Computed properties of MgCd3Sn2O8 (R-3m)

The starting structure is that of Cd2SnO4 (Fd-3m), with 1/4 of the Cd replaced by Mg in one ordered arrangement.

r2SCAN: meta-GGA DFT (our DFT code), gave the structure
HSE06: hybrid DFT (VASP), at the r2SCAN geometry
PBEsol: plane-wave DFT (our DFT code), relaxed for itself

Computing times, on virtual CPUs of a shared AMD EPYC server
Method | k-points | One run
r2SCAN (our DFT code) | 5×5×5 | 57 s on 1 CPU
PBEsol (our DFT code) | 5×5×5 | 25 s on 1 CPU
mBJ (VASP) | 5×5×5 | not given
TASK (VASP) | 5×5×5 | not given
HISS (our DFT code) | 3×3×3 | 73 s on 1 CPU
HSE06 (VASP) | 3×3×3 | not given
One run is the wall time to compute the 14-atom cell from scratch, at fixed geometry with those k-points, plus any analysis of its bands, orbitals and charges, which differs between methods.

For the thermal conductivity, force constants were fitted to randomly displaced supercells, with k-meshes of their own, for the phonons' Boltzmann equation with three-phonon, four-phonon and isotope scattering. The crystal is perfect, ordered and at its 0 K volume, and conduction and scattering by electrons are left out. With r2SCAN or PBEsol, half of about 90 measured crystals came within a fifth and nine in ten within a factor of 2, not counting the softest and most anharmonic, for which no value is given. Heat that tunnels between modes is added, by Wigner's formula. A random alloy can conduct several times less than an ordered one, and tens of times less if its masses differ widely. A learned potential lacks long-range dipole forces, and is typically 10 to 25% from DFT.

Trigonal, R-3m (No. 166, hexagonal axes), with a = 6.335 Å, c = 16.003 Å
O 6c (0, 0, 0.2496), 18h (0.1613, 0.3226, 0.0768)
Mg 3a (0, 0, 0)
Cd 9d (0, 1/2, 1/2)
Sn 6c (0, 0, 0.3725)

Method | Band gap (eV) | Formation energy (eV/atom) | Volume per atom (Å³) | Mean lattice thermal conductivity at 300 K (W/(m K))
r2SCAN | 1.09 | −1.665 | 13.24 | 9.34
HSE06 | 2.07 | n/a | n/a | n/a
PBEsol | 0.43 | −1.508 | 13.20 | 8.22

In r2SCAN the valence edge is mainly O p; the conduction edge is mainly Cd s, O s and Sn s. The hybrid HISS in our DFT code disagrees on the band gap, giving 3.01 eV.

At 0 K, r2SCAN finds no imaginary vibration at the zone centre.